Crystal record: Pb2SbP (C2/m)

This crystal was modelled from Pb2SbAs (C2/m; itself made from SnSb by substitution) by replacing As by P.

Structure relaxed by PBEsol in the program GPAW.

Computing times, on virtual CPUs of a shared server
Method | k-points | One run
PBEsol (GPAW) | 10×10×5 | 4.9 min on 2 CPUs
rSCAN (VASP) | 10×10×5 | not given
One run is the wall time to compute the 4-atom cell from scratch, at fixed geometry with those k-points, plus any analysis of its bands, orbitals and charges, which differs between methods.

A machine-learned potential finds that this structure, once disturbed, distorts and gains at least 99 meV per atom. The density of states is a broadened average over interpolated bands, and can be 20% or more from the value at the Fermi level itself. In a related crystal, the density of states at E_F and mean Fermi velocity still moved on a denser k-mesh. The formation energy's elemental references include orthorhombic P. The Fermi velocity is from interpolated bands, which at times puts it 10 to 20% too low.

Method | Formation energy (eV/atom) | Volume per atom (Å³) | Density of states at E_F (states/eV per atom) | Mean Fermi velocity (10⁵ m/s)
PBEsol | 0.121 | 26.84 | 0.59 | 8.5

It has no band gap in PBEsol, and the states at the Fermi level are mainly Sb p and P p.

Local-orbital LDA in the program SIESTA and the machine-learned potential PET-MAD-S 1.6 relax the crystal into a higher symmetry, or very nearly so. In PBEsol it is unstable against its elements.

data_Pb2SbP
_symmetry_space_group_name_H-M 'C2/m'
_symmetry_Int_Tables_number 12
_cell_length_a 7.241
_cell_length_b 3.999
_cell_length_c 7.707
_cell_angle_alpha 90
_cell_angle_beta 105.82
_cell_angle_gamma 90
loop_
_atom_site_label
_atom_site_fract_x
_atom_site_fract_y
_atom_site_fract_z
P1 0 0 0.5
Sb1 0 0.5 0
Pb1 0.2636 0 0.2824